Hexagonal AlVS4 from first principles

AlVS4 was derived from CrVS4 (P-6m2; itself made from MoS2 by substitution) by replacing Cr by Al.

How was it computed?
The geometry is from PBE+D3(BJ) (VASP, 500 eV cutoff) under symmetry constraints.

Computing times, on virtual CPUs of a shared server
Method | k-points | One run
PBE+D3(BJ) (VASP) | 15×15×4 | 1.9 min on 2 CPUs
One run is the wall time to compute the 6-atom cell from scratch, at fixed geometry with those k-points, plus any analysis of its bands, orbitals and charges, which differs between methods.

A machine-learned potential finds that this structure, once disturbed, distorts and gains at least 147 meV per atom. The density of states is a broadened average over interpolated bands, and can be 20% or more from the value at the Fermi level itself. The formation energy's elemental references include the S8 molecule. Bulk AlVS4 was computed with parallel spins. At its relaxed geometry under PBE+D3(BJ), the lower of two antiparallel starts ends about 20 meV per magnetic atom higher, and no other order was tried.

Where are the atoms?
The crystal is hexagonal (P-6m2). Its primitive cell in JSON:
{"lattice_angstrom": [[1.633, 0.0, 2.8285], [1.633, 0.0, -2.8285], [0.0, 10.9931, 0.0]], "species": ["S", "S", "S", "S", "V", "Al"], "fractional": [[0.6667, 0.3333, 0.3683], [0.3333, 0.6667, 0.1301], [0.6667, 0.3333, 0.6317], [0.3333, 0.6667, 0.8699], [0.6667, 0.3333, 0.0], [0.3333, 0.6667, 0.5]]}

What does the calculation predict?
Formation energy (eV/atom): PBE+D3(BJ) gives −0.743
Spin moment per atom (μB): PBE+D3(BJ) gives 0.20
Volume per atom (Å³): PBE+D3(BJ) gives 16.93
Density of states at E_F (states/eV per atom): PBE+D3(BJ) gives 0.65

It has no band gap in PBE+D3(BJ), and the states at the Fermi level are mainly S p and V d. Local-orbital LDA in the program CP2K has no result, as it didn't converge within the allowed steps.